Relaxed structures: MgCdZn2O4

Shear strain was applied to MgCdZn2O4 between [100] and [010]. The strain is the decrease of the right angle between them, in hundredths of a radian. Indices refer to the conventional cell of the ordered crystal (Pm). Only the atoms relaxed in the strained cells.

MgCdZn2O4 (Pm), relaxed in WC (SIESTA):
{"group": "Pm", "cell": {"a": 5.327, "b": 3.327, "c": 5.813, "beta": 90.29}, "sites": [["Cd", "1b", 0.4993, 0.5, 0.8354], ["Mg", "1b", 0.9992, 0.5, 0.1773], ["O", "1a", 0.3617, 0, 0.6377], ["O", "1a", 0.8755, 0, 0.3327], ["O", "1b", 0.3735, 0.5, 0.1893], ["O", "1b", 0.9142, 0.5, 0.8376], ["Zn", "1a", 0.5033, 0, 0.3309], ["Zn", "1a", 0.9946, 0, 0.6591]]}

MgCdZn2O4 (Pm), +1.5% shear strain between [100] and [010], relaxed in r2SCAN (VASP):
8
Lattice="5.349 0.0401 0.0008 0.0249 3.3155 0 -0.0251 -0.0002 5.8207" pbc="T T T"
Mg 5.356 1.698 1.028
O 1.981 1.672 1.107
O 4.675 0.043 1.924
Zn 2.708 3.323 1.925
O 1.941 3.328 3.706
Zn 5.311 0.046 3.833
Cd 2.671 1.664 4.873
O 4.889 1.708 4.891

MgCdZn2O4 (Pm), +1.5% shear strain between [100] and [010], relaxed in PBEsol (VASP):
8
Lattice="5.349 0.0401 0.0001 0.0249 3.317 0 -0.0258 -0.0002 5.8042" pbc="T T T"
Mg 5.355 1.699 1.026
O 1.989 1.68 1.102
O 4.672 0.043 1.923
Zn 2.71 3.334 1.919
O 1.939 3.329 3.7
Zn 5.331 3.356 3.823
Cd 2.674 1.663 4.855
O 4.883 1.702 4.868

MgCdZn2O4 (Pm), +1.5% shear strain between [100] and [010], relaxed in WC (SIESTA):
8
Lattice="5.3276 0.0402 -0.0006 0.0248 3.326 0 -0.0265 -0.0002 5.8125" pbc="T T T"
Mg 5.332 1.702 1.03
O 1.997 1.685 1.099
O 4.655 0.041 1.934
Zn 2.697 3.343 1.924
O 1.934 3.34 3.707
Zn 5.305 3.365 3.83
Cd 2.652 1.67 4.855
O 4.861 1.706 4.868

MgCdZn2O4 (Pm), +3% shear strain between [100] and [010], relaxed in r2SCAN (VASP):
8
Lattice="5.349 0.0802 0.0008 0.0497 3.3155 0 -0.0251 -0.0004 5.8207" pbc="T T T"
Mg 0.02 1.659 1.027
O 1.994 1.693 1.107
O 4.675 0.087 1.925
Zn 2.733 3.34 1.925
O 1.966 3.339 3.706
Zn 5.31 0.086 3.833
Cd 2.683 1.667 4.872
O 4.901 1.752 4.891

MgCdZn2O4 (Pm), +3% shear strain between [100] and [010], relaxed in PBEsol (VASP):
8
Lattice="5.349 0.0803 0.0001 0.0497 3.317 0 -0.0258 -0.0004 5.8042" pbc="T T T"
Mg 5.368 1.739 1.026
O 2.001 1.702 1.102
O 4.672 0.086 1.923
Zn 2.735 3.35 1.919
O 1.964 3.34 3.7
Zn 5.356 3.395 3.823
Cd 2.687 1.667 4.855
O 4.895 1.746 4.869

MgCdZn2O4 (Pm), +3% shear strain between [100] and [010], relaxed in WC (SIESTA):
8
Lattice="5.3276 0.0805 -0.0006 0.0495 3.326 0 -0.0265 -0.0004 5.8125" pbc="T T T"
Mg 5.345 1.741 1.03
O 2.01 1.705 1.099
O 4.654 0.083 1.933
Zn 2.722 3.358 1.924
O 1.909 0.029 3.707
Zn 5.329 3.403 3.83
Cd 2.665 1.679 4.855
O 4.873 1.749 4.868

MgCdZn2O4 (Pm), +4.5% shear strain between [100] and [010], relaxed in r2SCAN (VASP):
8
Lattice="5.349 0.1203 0.0008 0.0746 3.3155 0 -0.0251 -0.0006 5.8207" pbc="T T T"
Mg 0.033 1.66 1.028
O 2.007 1.718 1.105
O 4.674 0.13 1.926
Zn 2.758 3.361 1.925
O 1.99 3.35 3.705
Zn 5.309 0.121 3.834
Cd 2.697 1.671 4.871
O 4.913 1.792 4.892

MgCdZn2O4 (Pm), +4.5% shear strain between [100] and [010], relaxed in PBEsol (VASP):
8
Lattice="5.349 0.1204 0.0001 0.0746 3.317 0 -0.0258 -0.0006 5.8042" pbc="T T T"
Mg 5.381 1.78 1.026
O 2.014 1.724 1.101
O 4.671 0.13 1.924
Zn 2.76 3.368 1.919
O 1.989 3.351 3.7
Zn 5.381 3.434 3.824
Cd 2.7 1.672 4.855
O 4.907 1.789 4.869

MgCdZn2O4 (Pm), +4.5% shear strain between [100] and [010], relaxed in WC (SIESTA):
8
Lattice="5.3276 0.1207 -0.0006 0.0743 3.326 0 -0.0265 -0.0006 5.8125" pbc="T T T"
Mg 5.357 1.781 1.03
O 2.022 1.727 1.099
O 4.654 0.125 1.934
Zn 2.747 3.375 1.924
O 1.984 3.367 3.707
Zn 5.355 3.442 3.83
Cd 2.678 1.684 4.855
O 4.885 1.793 4.869
